Relaxed structures from a DFT study of interstitial As in BeO (P63mc)

They can include metastable forms and reference structures, such as a clean host or a free molecule. Learned potentials proposed many of the starting structures, and made any amorphous part.

A periodic cell (AsBe52O52, charge +5), relaxed in DD-RSH-CAM:
105
Lattice="6.7271 6.991 0 -2.6908 9.3213 0 4.0363 2.3303 8.741" pbc="T T T"
Be 1.343 3.89 0.012
Be -0.005 6.211 0.011
Be 2.683 6.226 0.011
Be 1.351 8.545 0.017
Be 2.694 10.869 0.023
Be 5.371 10.88 0.015
Be 1.348 13.2 0.007
Be 3.998 8.573 0.09
Be 0.031 10.885 0.092
Be 4.04 13.163 0.091
As 6.721 6.99 0.76
O 1.344 3.868 1.679
O 4.04 3.896 1.718
O -0.008 6.231 1.656
O 2.708 6.218 1.656
O 4.035 8.55 1.716
O 1.322 8.55 1.685
O 2.683 10.876 1.735
O 5.395 10.864 1.663
O 4.027 13.196 1.739
O 5.495 6.281 1.824
O 6.726 8.402 1.828
O -1.473 8.615 1.829
O 0.005 10.88 1.778
Be 2.69 12.421 2.146
Be 2.679 3.134 2.151
Be 3.987 5.448 2.195
Be 1.343 5.455 2.184
Be 0.048 7.721 2.213
Be 2.678 7.761 2.207
Be 1.359 10.075 2.167
Be 4.061 10.103 2.209
Be 6.723 10.162 2.205
Be 5.412 12.411 2.214
Be 5.255 7.842 2.435
Be -1.255 10.151 2.442
Be 4.037 14.624 2.433
O 1.341 5.453 3.833
O 4.048 5.464 3.844
O -0.017 7.758 3.845
O 2.683 7.763 3.844
O 6.726 10.091 3.832
O 4.054 10.09 3.866
O 5.404 12.418 3.857
O 2.701 3.121 4.043
O 5.358 7.782 3.962
O 8.084 7.775 3.985
O 1.35 10.096 4.043
O 2.696 12.426 4.049
O 4.044 14.734 3.963
Be 4.047 3.965 4.231
Be 2.756 10.837 4.224
Be 1.245 3.957 4.359
Be 2.667 6.231 4.377
Be 5.392 6.23 4.447
Be 1.336 8.422 4.369
Be 4.004 8.53 4.433
Be 6.692 8.578 4.447
Be -0.031 10.861 4.35
Be 5.404 10.879 4.388
Be 4.158 13.219 4.427
Be 6.732 13.197 4.406
Be 5.396 15.499 4.454
Be 2.651 3.165 5.889
Be 1.362 10.038 5.902
Be 2.729 12.444 5.895
O 2.667 6.246 6.019
O 1.326 8.513 6.02
O 4.022 8.522 6.046
O 5.423 10.877 6.027
O 8.05 10.905 6.011
O 5.402 6.229 6.056
O 6.696 8.565 6.056
O 9.423 8.554 6.138
O 4.063 13.188 6.053
O 6.725 13.206 6.064
O 5.367 15.491 6.066
O 4.042 3.909 6.15
O 2.705 10.864 6.157
Be 4.024 5.652 6.521
Be 7.876 7.653 6.529
Be 4.222 10.001 6.517
Be 2.666 7.781 6.595
Be 5.37 7.773 6.602
Be 6.749 10.114 6.6
Be 5.406 12.418 6.604
Be 8.063 12.45 6.588
Be 4.026 14.724 6.612
Be 6.719 14.736 6.607
Be 4.039 3.99 7.785
Be 9.336 8.498 7.775
Be 2.785 10.828 7.789
O 4.027 5.488 8.137
O 8.041 7.74 8.138
O 4.086 10.084 8.136
O 2.663 7.797 8.24
O 5.38 7.768 8.236
O 6.763 10.11 8.243
O 8.078 12.411 8.248
O 6.715 5.4 8.267
O 5.361 12.431 8.268
O 6.74 14.774 8.27
O 9.547 10.026 8.364
O 2.571 12.36 8.379
O 8.074 17.233 8.368

A periodic cell (AsBe52O52, charge +4, net moment 1 μB), relaxed in DD-RSH-CAM:
105
Lattice="6.7271 6.991 0 -2.6908 9.3213 0 4.0363 2.3303 8.741" pbc="T T T"
O -1.418 8.292 1.528
O 0.183 11.058 1.533
O 1.332 3.892 1.645
O 4.038 3.94 1.645
O -0.011 6.174 1.619
O 2.659 6.241 1.639
O 5.367 6.243 1.641
O 1.271 8.58 1.624
O 3.993 8.555 1.644
O 6.611 8.621 1.623
O 2.721 10.892 1.626
O 5.368 10.889 1.641
O 3.99 13.182 1.645
As -1.328 10.086 1.667
Be 0.035 7.634 2.083
Be 1.479 10.12 2.074
Be 2.709 3.276 2.198
Be 1.339 5.451 2.169
Be 4.002 5.478 2.165
Be 5.243 7.745 2.222
Be 2.672 7.768 2.165
Be 4.046 10.106 2.17
Be 6.694 10.239 2.227
Be 2.666 12.438 2.164
Be 5.344 12.424 2.163
Be 3.897 14.666 2.198
Be -0.069 9.369 3.532
O 2.658 3.171 3.832
O 1.309 5.474 3.821
O 4.007 5.464 3.817
O 2.688 7.769 3.819
O 5.372 7.783 3.83
O -0.042 7.877 3.787
O 1.241 10.081 3.786
O 4.004 10.104 3.82
O 6.71 10.116 3.834
O 5.36 12.45 3.817
O 3.977 14.754 3.83
O 2.65 12.424 3.858
O 8.11 7.754 4.044
Be 3.998 3.951 4.338
Be 2.705 10.874 4.335
Be 4.025 13.201 4.333
Be 1.298 3.943 4.385
Be 2.673 6.214 4.367
Be 5.318 6.235 4.377
Be 4.03 8.555 4.374
Be 6.645 8.6 4.426
Be 5.351 10.887 4.364
Be 6.698 13.148 4.383
Be 2.632 1.788 4.537
Be 1.471 8.444 4.477
Be 5.169 15.465 4.537
O 4.013 3.906 6.011
O 2.667 6.231 6.003
O 5.353 6.234 6.002
O 1.324 8.549 6.018
O 4.01 8.553 6.002
O 6.694 8.569 6.029
O 2.652 10.879 5.982
O 5.356 10.889 5.993
O 8.046 10.899 6.012
O 4.001 13.211 6.006
O 6.701 13.228 5.988
O 9.399 8.598 6.066
Be 2.657 12.438 6.12
O 5.334 15.527 6.068
Be 4.011 5.484 6.525
Be 1.3 10.1 6.542
Be 4.039 10.089 6.505
Be 5.376 12.425 6.509
Be 8.058 12.449 6.542
Be 2.645 3.155 6.572
Be 2.686 7.766 6.564
Be 5.354 7.784 6.551
Be 8.024 7.796 6.583
Be 6.703 10.121 6.55
Be 3.973 14.785 6.559
Be 6.697 14.754 6.571
O 4.016 5.466 8.177
O 6.705 5.481 8.172
O 2.665 7.778 8.197
O 5.364 7.774 8.191
O 8.049 7.797 8.205
O 4.024 10.086 8.152
O 6.697 10.118 8.195
O 9.385 10.126 8.196
O 5.388 12.439 8.156
O 8.062 12.443 8.189
O 6.698 14.765 8.198
O 8.022 17.076 8.16
Be 3.885 3.986 8.617
Be 2.656 10.691 8.58
O 2.693 12.426 8.616
Be 4.176 13.32 8.58
Be 5.36 6.248 8.716
Be 4.027 8.51 8.693
Be 6.697 8.565 8.724
Be 9.377 8.561 8.716
Be 5.366 10.878 8.663
Be 8.019 10.899 8.724
Be 6.751 13.223 8.694
Be 9.387 13.232 8.721
Be 8.035 15.513 8.72
Be 5.376 15.585 8.722

A periodic cell (AsBe52O52, charge +3), relaxed in DD-RSH-CAM:
105
Lattice="6.7271 6.991 0 -2.6908 9.3213 0 4.0363 2.3303 8.741" pbc="T T T"
O -1.448 8.2 1.45
O 0.249 11.131 1.457
O 1.343 3.895 1.647
O 4.054 3.967 1.645
O -0.004 6.161 1.621
O 2.662 6.247 1.638
O 5.375 6.24 1.641
O 1.271 8.579 1.597
O 4.011 8.551 1.648
O 6.673 8.59 1.637
O 2.732 10.879 1.628
O 5.383 10.869 1.643
O 3.983 13.148 1.645
As -1.223 10.024 1.706
Be -0.008 7.643 2.062
Be 1.445 10.147 2.054
Be 2.731 3.256 2.17
Be 1.342 5.449 2.167
Be 4.013 5.49 2.164
Be 5.287 7.748 2.219
Be 2.663 7.779 2.156
Be 4.049 10.099 2.17
Be 6.718 10.2 2.225
Be 2.663 12.431 2.158
Be 5.35 12.41 2.158
Be 3.927 14.655 2.168
Be -0.204 9.445 3.456
O 2.654 3.162 3.833
O 1.305 5.479 3.821
O 4 5.473 3.818
O 2.66 7.787 3.812
O 5.367 7.787 3.835
O -0.079 7.909 3.768
O 1.194 10.093 3.772
O 3.995 10.106 3.819
O 6.71 10.114 3.841
O 5.357 12.448 3.814
O 3.983 14.763 3.829
O 2.644 12.427 3.852
O 8.075 7.774 4.234
Be 3.987 3.95 4.331
Be 2.684 10.875 4.323
Be 4.022 13.211 4.324
Be 1.3 3.938 4.381
Be 2.662 6.23 4.363
Be 5.321 6.239 4.37
Be 1.404 8.489 4.426
Be 4.016 8.554 4.365
Be 5.352 10.884 4.359
Be 6.691 13.164 4.37
Be 6.666 8.585 4.452
Be 2.608 1.775 4.575
Be 5.173 15.49 4.57
O 4.017 3.911 6.009
O 2.666 6.232 6.003
O 5.35 6.237 6.001
O 1.309 8.552 5.997
O 4 8.551 5.995
O 2.649 10.877 5.973
O 5.355 10.892 5.988
O 8.05 10.899 6.017
O 3.997 13.21 6
O 6.702 13.228 5.98
O 6.667 8.583 6.069
O 9.414 8.619 6.107
Be 2.657 12.435 6.125
O 5.332 15.505 6.104
Be 4.013 5.481 6.53
Be 2.671 7.772 6.549
Be 1.296 10.097 6.541
Be 4.036 10.089 6.5
Be 5.375 12.428 6.504
Be 8.058 12.448 6.538
Be 2.658 3.165 6.593
Be 5.344 7.788 6.559
Be 8.022 7.8 6.576
Be 6.699 10.125 6.56
Be 3.97 14.784 6.564
Be 6.695 14.752 6.572
O 4.031 10.076 8.132
O 5.399 12.439 8.136
O 8.013 17.058 8.142
O 4.025 5.454 8.185
O 6.699 5.496 8.157
O 2.665 7.771 8.191
O 5.358 7.772 8.197
O 8.049 7.803 8.206
O 6.708 10.124 8.201
O 9.405 10.132 8.215
O 8.069 12.441 8.187
O 6.699 14.757 8.2
Be 2.65 10.662 8.598
O 2.728 12.406 8.634
Be 4.196 13.34 8.603
Be 3.928 3.967 8.674
Be 5.365 6.245 8.723
Be 4.025 8.511 8.695
Be 6.699 8.567 8.724
Be 9.385 8.558 8.717
Be 5.365 10.88 8.661
Be 8.035 10.898 8.733
Be 6.751 13.215 8.698
Be 9.397 13.222 8.722
Be 8.033 15.505 8.722
Be 5.375 15.589 8.72

A periodic cell (AsBe52O52, charge +2, net moment 1 μB), relaxed in DD-RSH-CAM:
105
Lattice="6.7271 6.991 0 -2.6908 9.3213 0 4.0363 2.3303 8.741" pbc="T T T"
Be 1.375 3.904 0
Be 0.009 6.212 0.004
Be 2.691 6.211 0.004
Be 1.318 8.54 0.004
Be 0.039 10.858 0.002
Be 1.347 13.184 0.015
Be 5.381 9.082 1.297
O 0.309 1.857 1.397
O 3.825 8.757 1.482
O -1.35 8.515 1.645
O 5.394 10.698 1.616
O 4.02 3.837 1.671
O 1.431 3.981 1.67
O 5.351 5.894 1.659
O -0.002 6.187 1.661
O 2.724 6.245 1.666
O 1.311 8.535 1.658
O 0.041 10.854 1.661
O 2.643 10.924 1.663
O 4.079 13.107 1.66
Be 2.716 3.081 2.197
Be 3.942 5.318 2.229
Be 1.375 5.486 2.204
Be 0.006 7.751 2.193
Be 2.656 7.797 2.167
Be -1.256 10.097 2.167
Be 1.337 10.089 2.199
Be 3.868 10.166 2.246
Be 6.925 10.208 2.222
Be 2.67 12.42 2.211
Be 5.413 12.4 2.199
Be 4.14 14.58 2.215
As 5.742 7.401 2.504
O -0.01 7.749 3.839
O 2.694 7.768 3.828
O 4.027 10.061 3.846
O 6.75 10.054 3.84
O 5.395 12.372 3.82
O 2.692 3.083 3.857
O 1.354 5.431 3.85
O 4.03 5.389 3.877
O 8.082 7.764 3.858
O 1.343 10.082 3.852
O 2.693 12.401 3.86
O 4.04 14.701 3.868
O 5.321 7.63 4.194
Be 4.03 3.833 4.399
Be 1.374 3.885 4.396
Be 2.685 6.213 4.381
Be 1.329 8.532 4.377
Be 5.383 10.841 4.383
Be 0.022 10.865 4.399
Be 2.675 10.854 4.4
Be 4.052 13.138 4.395
Be 6.73 13.189 4.375
Be 5.395 15.509 4.403
Be 3.947 8.547 4.472
Be 6.836 8.571 4.515
Be 5.366 6.024 4.565
O 2.693 6.222 6.011
O 1.339 8.535 6.024
O 2.692 10.851 6.025
O 5.382 10.852 6.014
O 8.078 10.866 6.042
O 4.057 13.176 6.021
O 6.721 13.197 6.009
O 5.381 15.524 6.038
O 4.035 3.86 6.052
O 5.397 6.145 6.114
O 4.019 8.541 6.075
O 6.747 8.537 6.077
O 9.42 8.547 6.061
Be 4.022 5.434 6.55
Be 2.725 12.393 6.533
Be 8.066 12.445 6.516
Be 2.692 3.108 6.551
Be 5.38 7.747 6.593
Be 8.084 7.745 6.589
Be 2.676 7.772 6.562
Be 1.35 10.082 6.56
Be 4.035 10.09 6.578
Be 6.709 10.091 6.559
Be 5.395 12.408 6.556
Be 4.063 14.717 6.602
Be 6.726 14.748 6.557
O 4.034 5.487 8.146
O 6.739 5.418 8.234
O 2.689 7.775 8.211
O 5.392 7.769 8.224
O 8.072 7.76 8.223
O 4.033 10.085 8.217
O 6.683 10.08 8.178
O 2.751 12.394 8.159
O 5.401 12.415 8.208
O 8.069 12.462 8.151
O 6.726 14.759 8.212
O 8.07 17.081 8.216
O 9.428 10.154 8.342
Be 4.21 3.943 8.57
Be 7.922 10.917 8.613
Be 9.416 13.244 8.615
Be 9.411 8.498 8.693
Be 2.701 10.852 8.724
Be 6.714 13.221 8.734
Be 8.07 15.514 8.735

A periodic cell (AsBe52O52, charge +1), relaxed in DD-RSH-CAM:
105
Lattice="6.7271 6.991 0 -2.6908 9.3213 0 4.0363 2.3303 8.741" pbc="T T T"
Be 1.363 3.916 0.007
Be 5.372 6.123 0
Be 0.009 6.217 0.007
Be 2.69 6.218 0.006
Be 1.301 8.546 0.01
Be 0.014 10.854 0.029
Be 2.667 10.915 0.005
Be 1.334 13.183 0.03
Be 4.043 13.19 0.013
Be 5.265 8.569 1.147
O 0.202 1.878 1.367
O 3.766 8.807 1.416
O 5.377 5.81 1.635
O -1.29 8.456 1.626
O 5.379 10.851 1.624
O 3.989 3.819 1.679
O 1.399 3.967 1.668
O 0.024 6.193 1.659
O 2.736 6.248 1.659
O 1.318 8.538 1.657
O -0.007 10.833 1.682
O 2.637 10.94 1.662
O 4.085 13.109 1.667
Be 2.675 3.065 2.203
Be 3.972 5.321 2.215
Be 1.38 5.476 2.195
Be 0.029 7.738 2.189
Be 2.682 7.816 2.152
Be -1.325 10.016 2.24
Be 1.331 10.096 2.2
Be 3.945 10.194 2.181
Be 6.807 10.211 2.159
Be 2.673 12.429 2.211
Be 5.416 12.389 2.19
Be 4.147 14.59 2.225
As 5.875 7.345 2.524
O 1.363 5.432 3.847
O 0.012 7.747 3.847
O 2.711 7.774 3.818
O 6.747 10.047 3.832
O 4.044 10.066 3.824
O 5.407 12.381 3.836
O 2.698 3.088 3.869
O 4.049 5.398 3.876
O 8.148 7.758 3.943
O 1.363 10.086 3.857
O 2.697 12.407 3.866
O 4.064 14.669 3.912
O 5.348 7.666 4.203
Be 4.037 3.845 4.395
Be 1.365 3.88 4.372
Be 2.7 6.22 4.364
Be 1.347 8.535 4.373
Be 3.985 8.546 4.443
Be 5.391 10.841 4.363
Be 0.045 10.866 4.416
Be 2.698 10.854 4.38
Be 4.064 13.136 4.407
Be 6.734 13.191 4.371
Be 5.412 15.501 4.426
Be 6.843 8.556 4.514
Be 5.389 6.051 4.562
O 2.696 6.234 5.994
O 1.344 8.543 6.027
O 2.698 10.857 6.02
O 5.381 10.86 6.006
O 8.076 10.876 6.041
O 4.053 13.171 6.041
O 6.72 13.206 6.01
O 4.031 3.87 6.062
O 5.406 6.152 6.116
O 4.021 8.549 6.069
O 6.757 8.546 6.088
O 9.435 8.562 6.086
O 5.388 15.522 6.063
Be 2.686 3.119 6.534
Be 4.021 5.456 6.545
Be 6.702 10.095 6.546
Be 2.721 12.394 6.543
Be 8.071 12.469 6.507
Be 2.683 7.779 6.566
Be 5.384 7.756 6.584
Be 8.09 7.751 6.596
Be 1.361 10.09 6.569
Be 4.039 10.093 6.569
Be 5.393 12.412 6.56
Be 4.063 14.716 6.612
Be 6.732 14.755 6.568
O 4.033 5.519 8.128
O 8.054 12.505 8.128
O 6.728 5.415 8.246
O 2.692 7.787 8.208
O 5.394 7.778 8.219
O 8.063 7.758 8.226
O 4.036 10.09 8.202
O 6.656 10.088 8.159
O 2.731 12.4 8.168
O 5.39 12.425 8.218
O 6.721 14.777 8.221
O 8.076 17.084 8.213
O 9.39 10.164 8.39
Be 4.216 4.001 8.577
Be 7.823 11.003 8.579
Be 2.708 10.844 8.736
Be 9.416 13.251 8.689

A periodic cell (AsBe52O52, net moment 1 μB), relaxed in DD-RSH-CAM:
105
Lattice="6.7271 6.991 0 -2.6908 9.3213 0 4.0363 2.3303 8.741" pbc="T T T"
Be -1.345 8.548 0.004
Be 0.039 10.862 0.003
Be 5.387 10.868 0.013
Be 4.045 13.187 0.014
O 5.318 6.017 1.447
Be 5.088 7.59 1.407
O 3.844 8.583 1.445
O 6.99 8.681 1.539
O 1.412 3.944 1.63
O 0.005 6.214 1.644
O 2.7 6.224 1.617
O 1.301 8.549 1.64
O 0.087 10.871 1.641
O 2.727 10.878 1.648
O 1.355 13.162 1.637
O -1.371 8.555 1.653
O 5.405 10.853 1.66
O 4.051 13.195 1.659
Be 4.009 5.368 2.149
Be 2.621 7.775 2.147
Be 2.722 3.1 2.17
Be 1.37 5.469 2.168
Be -0.027 7.764 2.172
Be -1.232 10.118 2.165
Be 1.392 10.098 2.182
Be 4.051 10.068 2.169
Be 6.827 10.173 2.155
Be 2.712 12.417 2.183
Be 5.396 12.422 2.18
Be 4.006 14.757 2.171
As 5.772 7.988 3.246
O 2.733 3.098 3.841
O 4.008 5.332 3.81
O 1.393 5.504 3.832
O -0.033 7.763 3.822
O 2.59 7.797 3.803
O 1.427 10.102 3.841
O 2.719 12.418 3.84
O 5.397 12.428 3.827
O 4.057 10.067 3.856
O 6.889 10.288 3.852
O 4.002 14.752 3.855
O 5.623 17.104 3.856
Be 4.044 3.834 4.367
Be 1.45 3.998 4.379
Be 2.726 6.254 4.361
Be 1.289 8.544 4.353
Be 7.156 8.784 4.434
Be 0.142 10.883 4.386
Be 2.738 10.886 4.375
Be 5.432 10.88 4.369
Be 4.067 13.184 4.372
Be 6.741 13.214 4.354
Be 5.386 15.544 4.371
Be 5.28 5.959 4.563
O 4.825 7.447 4.621
Be 3.767 8.582 4.567
O 4.028 3.854 6.047
O 2.718 6.236 6.022
O 1.311 8.541 6.012
O 6.784 8.57 5.978
O 2.692 10.903 6.019
O 5.392 10.872 6.011
O 8.117 10.892 6.048
O 4.074 13.165 6.019
O 6.741 13.204 6.003
O 5.378 15.516 6.012
O 9.444 8.553 6.053
O 5.415 6.011 6.167
O 3.876 8.665 6.176
Be 5.32 7.729 6.294
Be 8.068 7.737 6.532
Be 1.373 10.087 6.539
Be 6.719 10.099 6.53
Be 5.41 12.413 6.544
Be 8.095 12.462 6.531
Be 6.721 14.755 6.545
Be 2.706 3.099 6.564
Be 4.026 5.401 6.611
Be 2.642 7.78 6.621
Be 4.015 10.153 6.612
Be 2.711 12.425 6.551
Be 4.075 14.69 6.606
O 8.041 7.723 8.142
O 6.687 10.084 8.139
O 4.026 5.446 8.215
O 6.757 5.405 8.232
O 2.674 7.75 8.245
O 5.373 7.766 8.167
O 4.031 10.126 8.24
O 2.726 12.42 8.183
O 5.411 12.422 8.198
O 8.073 12.462 8.161
O 6.733 14.758 8.202
O 8.106 17.056 8.166
O 9.41 10.079 8.336
Be 9.413 8.39 8.612
Be 7.949 10.939 8.61
Be 4.143 3.931 8.726
Be 5.405 6.241 8.705
Be 4.05 8.537 8.715
Be 6.694 8.523 8.677
Be 5.365 10.878 8.738
Be 6.737 13.216 8.735
Be 5.384 15.505 8.736

A periodic cell (AsBe52O52, charge -1), relaxed in DD-RSH-CAM:
105
Lattice="6.7271 6.991 0 -2.6908 9.3213 0 4.0363 2.3303 8.741" pbc="T T T"
Be -1.35 8.552 0.012
Be 0.035 10.859 0.014
Be 2.709 10.882 0.005
Be 5.389 10.868 0.015
Be 4.044 13.193 0.024
O 5.299 6.015 1.411
O 3.83 8.57 1.411
Be 5.078 7.589 1.482
O 6.963 8.662 1.53
O 1.401 3.929 1.636
O 0.002 6.214 1.646
O 2.69 6.218 1.61
O 1.296 8.55 1.637
O 0.072 10.866 1.647
O 1.353 13.156 1.632
O -1.373 8.552 1.653
O 2.729 10.871 1.65
O 5.403 10.853 1.658
O 4.049 13.199 1.66
Be 4.012 5.369 2.136
Be 2.621 7.777 2.136
Be 2.715 3.096 2.17
Be 1.367 5.459 2.17
Be -0.032 7.765 2.173
Be 4.083 10.026 2.204
Be -1.279 10.112 2.187
Be 1.388 10.103 2.184
Be 6.799 10.133 2.178
Be 2.718 12.412 2.185
Be 5.392 12.42 2.183
Be 3.987 14.802 2.207
As 5.733 7.954 3.287
O 2.747 3.109 3.839
O 4.029 5.335 3.787
O 1.414 5.512 3.833
O -0.022 7.764 3.821
O 2.59 7.82 3.783
O 1.418 10.113 3.843
O 2.714 12.424 3.841
O 5.418 12.41 3.829
O 4.017 10.139 3.88
O 6.913 10.29 3.863
O 4.053 14.666 3.876
O 5.636 17.116 3.865
Be 1.295 8.554 4.346
Be 6.753 13.212 4.349
Be 4.056 3.851 4.36
Be 1.462 4.001 4.378
Be 2.767 6.28 4.353
Be 7.118 8.762 4.418
Be 0.137 10.894 4.387
Be 2.722 10.906 4.382
Be 5.437 10.861 4.363
Be 4.086 13.157 4.378
Be 5.377 15.543 4.362
Be 5.331 5.995 4.513
Be 3.803 8.612 4.53
O 4.747 7.417 4.689
O 4.035 3.864 6.041
O 2.728 6.248 6.019
O 1.31 8.546 6.01
O 6.776 8.565 5.979
O 2.679 10.92 6.029
O 5.399 10.872 6.016
O 8.122 10.903 6.047
O 4.088 13.145 6.032
O 6.749 13.207 6.004
O 5.387 15.514 6.013
O 9.446 8.555 6.053
O 5.449 5.985 6.164
Be 5.297 7.717 6.237
O 3.86 8.708 6.184
Be 8.062 7.738 6.521
Be 1.372 10.093 6.541
Be 6.722 10.093 6.521
Be 5.422 12.406 6.55
Be 8.107 12.469 6.529
Be 6.725 14.758 6.544
Be 2.71 3.106 6.561
Be 4.048 5.408 6.598
Be 2.651 7.799 6.615
Be 4.009 10.174 6.617
Be 2.712 12.433 6.556
Be 4.09 14.676 6.606
O 8.034 7.719 8.128
O 6.683 10.077 8.127
O 4.027 5.444 8.208
O 6.759 5.398 8.239
O 2.672 7.754 8.246
O 5.364 7.76 8.175
O 4.029 10.134 8.249
O 2.723 12.423 8.185
O 5.417 12.421 8.205
O 8.078 12.461 8.157
O 6.736 14.757 8.203
O 8.102 17.059 8.165
O 9.412 10.082 8.284
Be 9.404 8.407 8.598
Be 7.959 10.925 8.596
Be 4.127 3.925 8.725
Be 5.398 6.237 8.712
Be 4.05 8.536 8.715
Be 6.686 8.517 8.671
Be 5.368 10.878 8.739
Be 5.383 15.504 8.735

A periodic cell (AsBe52O52, charge -2, net moment 1 μB), relaxed in DD-RSH-CAM:
105
Lattice="6.7271 6.991 0 -2.6908 9.3213 0 4.0363 2.3303 8.741" pbc="T T T"
Be -1.344 8.564 0.001
Be 1.349 8.561 0.001
Be 0.032 10.863 0.004
Be 4.054 13.201 0.001
O 5.387 6.109 1.446
O 3.958 8.585 1.457
O 6.839 8.598 1.457
O 1.387 3.905 1.626
O 0.017 6.223 1.637
O 2.711 6.224 1.6
O -1.361 8.557 1.644
O 1.325 8.567 1.62
O 0.028 10.868 1.637
O 2.705 10.88 1.631
O 5.405 10.859 1.641
O 1.371 13.172 1.61
O 4.057 13.189 1.635
Be 5.354 7.741 1.65
Be 4.059 5.414 2.13
Be 2.685 7.792 2.138
Be 2.714 3.108 2.159
Be 1.389 5.463 2.19
Be -0.006 7.774 2.168
Be -1.336 10.112 2.174
Be 1.365 10.106 2.176
Be 4.053 10.075 2.189
Be 6.774 10.099 2.158
Be 2.714 12.421 2.174
Be 5.412 12.416 2.174
Be 4.023 14.756 2.191
As 5.547 7.846 3.592
O 4.045 5.267 3.724
O 2.548 7.868 3.733
O 2.721 3.094 3.817
O 1.4 5.493 3.818
O -0.019 7.771 3.81
O 8.245 7.784 3.837
O 1.38 10.131 3.823
O 3.996 10.211 3.826
O 6.869 10.224 3.829
O 2.712 12.425 3.818
O 5.438 12.398 3.812
O 4.111 14.62 3.825
Be 4.046 3.841 4.324
Be 1.425 3.991 4.349
Be 1.292 8.565 4.325
Be 5.415 10.846 4.348
Be 6.779 13.204 4.335
Be 2.945 6.376 4.449
Be 0.083 10.886 4.358
Be 2.707 10.918 4.357
Be 4.104 13.145 4.351
Be 5.362 15.522 4.353
Be 5.333 5.999 4.515
Be 3.833 8.59 4.524
Be 7.049 8.725 4.487
O 4.26 7.112 5.025
O 4.029 3.877 6.002
O 9.439 8.547 6.018
O 1.324 8.557 5.997
O 5.41 10.881 6.014
O 8.088 10.882 6.02
O 2.669 10.95 6.01
O 4.107 13.13 6.012
O 6.735 13.207 6.001
O 5.417 15.512 6.013
O 2.618 6.192 6.127
O 6.796 8.566 6.066
O 5.543 5.939 6.189
O 3.875 8.802 6.204
Be 5.245 7.677 6.286
Be 2.697 3.11 6.522
Be 8.076 7.737 6.544
Be 1.373 10.106 6.52
Be 6.725 10.088 6.547
Be 5.428 12.405 6.533
Be 2.708 12.457 6.52
Be 6.75 14.757 6.528
Be 4.055 5.425 6.572
Be 2.667 7.808 6.601
Be 4.016 10.232 6.617
Be 8.06 12.432 6.55
Be 4.152 14.655 6.61
O 6.791 5.397 8.247
O 4.039 5.455 8.191
O 8.07 7.729 8.158
O 2.686 7.768 8.241
O 5.367 7.756 8.179
O 6.703 10.093 8.165
O 9.425 10.093 8.175
O 2.728 12.436 8.157
O 5.413 12.43 8.196
O 8.06 12.443 8.184
O 6.755 14.756 8.189
O 8.111 17.073 8.154
O 4.04 10.162 8.257
Be 4.103 3.918 8.639
Be 9.427 8.472 8.621
Be 8.017 10.902 8.635
Be 5.409 6.229 8.701
Be 6.706 8.524 8.681
Be 4.058 8.553 8.71
Be 6.742 13.21 8.736
Be 9.422 13.2 8.73
Be 5.41 15.512 8.734

A periodic cell (AsBe52O52, charge -3), relaxed in DD-RSH-CAM:
105
Lattice="6.7271 6.991 0 -2.6908 9.3213 0 4.0363 2.3303 8.741" pbc="T T T"
Be 1.362 8.562 0.024
Be 0.056 10.881 0
O 5.418 6.153 1.507
O -0.051 6.301 1.532
O 4.001 8.606 1.491
O 6.811 8.59 1.535
O 1.398 3.861 1.569
O 4.069 3.885 1.62
O 2.741 6.23 1.622
O -1.343 8.587 1.637
O 0.047 10.885 1.636
O 2.718 10.902 1.609
O 5.422 10.888 1.607
O 4.048 13.209 1.616
O 1.354 8.574 1.657
Be 5.389 7.779 1.825
Be 1.31 5.465 2.013
Be 4.068 10.118 2.142
Be 5.413 12.441 2.144
Be 2.719 3.134 2.169
Be 4.076 5.453 2.178
Be 0.006 7.794 2.158
Be 2.722 7.769 2.193
Be -1.325 10.139 2.187
Be 1.381 10.12 2.179
Be 6.795 10.128 2.202
Be 2.711 12.449 2.169
Be 4.056 14.764 2.158
O 1.052 5.451 3.455
O 2.741 3.138 3.809
O 4.14 5.344 3.793
O -0.005 7.806 3.799
O 2.616 7.834 3.841
As 5.407 7.788 3.829
O 8.237 7.809 3.829
O 1.392 10.139 3.826
O 6.856 10.219 3.847
O 3.992 10.25 3.782
O 5.361 12.409 3.786
O 2.699 12.461 3.817
O 4.164 14.634 3.792
Be 6.731 13.206 4.247
Be 1.53 4.261 4.337
Be 5.458 10.873 4.341
Be 2.694 10.965 4.349
Be 4.095 13.14 4.348
Be 4.02 3.897 4.388
Be 5.522 5.889 4.44
Be 1.322 8.545 4.351
Be 0.076 10.923 4.361
Be 5.412 15.559 4.35
Be 3.809 8.809 4.455
Be 7.019 8.756 4.486
Be 3.068 6.367 4.641
O 2.213 5.326 5.298
O 4.069 3.856 6.048
O 5.621 5.932 6.038
O 1.371 8.551 6.007
O 3.938 8.921 6.047
O 5.419 10.908 6.013
O 2.673 10.974 6.003
O 4.114 13.135 6.01
O 6.711 13.198 5.974
O 5.469 15.516 6.002
O 6.772 17.853 6.017
O 3.599 6.783 6.102
Be 5.104 7.583 6.065
O 6.781 8.503 6.089
O 7.972 10.638 6.261
Be 7.985 12.219 6.426
Be 1.377 10.12 6.522
Be 5.439 12.414 6.526
Be 2.714 12.465 6.54
Be 6.791 14.734 6.516
Be 2.674 3.089 6.569
Be 4.193 5.436 6.569
Be 8.077 7.749 6.552
Be 2.814 7.979 6.603
Be 6.666 9.975 6.623
Be 4.05 10.301 6.577
Be 4.201 14.671 6.572
O 8.117 12.458 8.119
O 4.079 5.429 8.185
O 6.814 5.412 8.207
O 8.1 7.743 8.181
O 2.698 7.818 8.208
O 9.466 10.083 8.226
O 4.05 10.19 8.214
O 5.437 12.436 8.201
O 2.747 12.45 8.185
O 6.773 14.764 8.18
O 8.121 17.096 8.164
O 5.372 7.76 8.261
O 6.67 10.072 8.251
Be 8.049 10.888 8.625
Be 4.102 3.912 8.691
Be 5.421 6.23 8.694
Be 6.71 8.52 8.714
Be 9.444 8.507 8.67
Be 4.065 8.583 8.682
Be 2.713 10.912 8.736
Be 6.781 13.216 8.698
Be 9.463 13.221 8.674
Be 5.425 15.533 8.73
Be 8.102 15.55 8.724
